Computed properties of FePd5 (P-62m)

The starting structure is a calculated one from the Alexandria database (agm002150508).

The geometry is from r2SCAN (our DFT code, 500 eV cutoff) under symmetry constraints. Values from the hybrid HSE06 (our DFT code), PBEsol (our DFT code) and the machine-learned potential SevenNet-l3i5 follow a separate relaxation.

Computing times, on virtual CPUs of a shared Intel Xeon server
Method | k-points | One run
r2SCAN (our DFT code) | 9×9×9 | 2.9 min on 1 CPU
PBEsol (our DFT code) | 9×9×9 | 1.9 min on 1 CPU
rSCAN (VASP) | 9×9×9 | not given
HSE06 (our DFT code) | 7×7×7 | 98 s on 8 CPUs
RPA@PBEsol (VASP) | n/a | not given
SevenNet-l3i5 | n/a | under 1 s on 1 CPU
PBEsol+DMFT (w2dynamics) | 12×14×14 | not given
One run is the wall time to compute the 6-atom cell from scratch, at fixed geometry with those k-points, plus any analysis of its bands, orbitals and charges, which differs between methods. The RPA's time for a cell covers about twenty starts of its program, on the primitive cell and several k-meshes, which count as one run. DMFT's k-points and times are for primitive cells, which can have fewer atoms, and one run covers its bands and all the iterations of its loop.

HSE06 tends to make a metal's bands too wide and its moments too large, so a GGA is often nearer to measurement. The density of states is a broadened average over interpolated bands, and can be 20% or more from the value at the Fermi level itself. Bulk FePd5 was computed with parallel spins. At its relaxed geometry under PBEsol, the lower of two antiparallel starts ends about 75 meV per magnetic atom higher, and no other order was tried.

Formation energy (eV/atom): r2SCAN gives −0.113, HSE06 gives −0.262, PBEsol gives −0.054, SevenNet-l3i5 gives −0.039
Spin moment per atom (μB): r2SCAN gives 0.82, HSE06 gives 0.85, PBEsol gives 0.81
Volume per atom (Å³): r2SCAN gives 14.60, HSE06 gives 14.68, PBEsol gives 14.22, SevenNet-l3i5 gives 14.81
Bulk modulus (GPa): PBEsol gives 201, SevenNet-l3i5 gives 169
Density of states at E_F (states/eV per atom): r2SCAN gives 0.64, HSE06 gives 0.37, PBEsol gives 0.77
Shear modulus (GPa): PBEsol gives 64, SevenNet-l3i5 gives 46
Debye temperature from elasticity (K): PBEsol gives 328, SevenNet-l3i5 gives 280
Highest phonon at Γ (cm⁻¹): r2SCAN gives 223, HSE06 gives 219, PBEsol gives 234, SevenNet-l3i5 gives 204

It has no band gap in r2SCAN. It has none in HSE06 either. In Quantum ESPRESSO, PBEsol converged to another spin state. Dynamical mean-field theory (PBEsol+DMFT in w2dynamics; U = 6.6 eV and J = 0.82 eV on Fe d; U = 5.1 eV and J = 0.7 eV on Pd d) describes the paramagnet at 600 K. Such results depend on U and J. The paramagnet is a metal whose carriers scatter strongly off the large moments of Fe, so no mass enhancement is given. It has unscreened d moments of up to 3.1 μB.

At 0 K, r2SCAN finds no imaginary vibration at the zone centre. The RPA's numerical error is about 5 meV per atom in a crystal with a clear gap and 15 in one without (40 in a magnetic metal), or at times three times that, so it doesn't resolve smaller differences. Its formation energies count from magnetic elements whose own energies can be 0.1 to 0.2 eV per atom off. In RPA@PBEsol (VASP), at the r2SCAN geometry and so with some strain energy, this crystal's formation energy from the elements is −0.147 eV/atom.

Hexagonal, P-62m (No. 189), with a = 4.757 Å, c = 4.468 Å
Fe 1a (0, 0, 0)
Pd 2c (1/3, 2/3, 0), 3g (0, 0.6712, 1/2)